Relaxed structures: Rb2SnCl6

In Rb2SnCl6, one Rb atom in 8 was replaced by K, Sr or Ba. All runs used one cell of 36 atoms, in which the atoms and the lattice relaxed.

K substituting for Rb in Rb2SnCl6 (Fm-3m), 1 in 8, relaxed in PBEsol (VASP):
{"group": "P-43m", "cell": {"a": 10.078}, "sites": [["Cl", "12i", 0.0068, 0.2488, 0.7512], ["Cl", "12i", 0.2495, 0.2495, 0.5081], ["K", "1a", 0, 0, 0], ["Rb", "1b", 0.5, 0.5, 0.5], ["Rb", "3c", 0, 0.5, 0.5], ["Rb", "3d", 0, 0, 0.5], ["Sn", "4e", 0.2493, 0.2493, 0.7507]]}

Ba substituting for Rb in Rb2SnCl6 (Fm-3m), 1 in 8, relaxed in PBEsol (VASP):
{"group": "P-43m", "cell": {"a": 10.035}, "sites": [["Ba", "1a", 0, 0, 0], ["Cl", "12i", 0.001, 0.2398, 0.2398], ["Cl", "12i", 0.2451, 0.2451, 0.5074], ["Rb", "1b", 0.5, 0.5, 0.5], ["Rb", "3c", 0, 0.5, 0.5], ["Rb", "3d", 0, 0, 0.5], ["Sn", "4e", 0.2468, 0.2468, 0.7532]]}
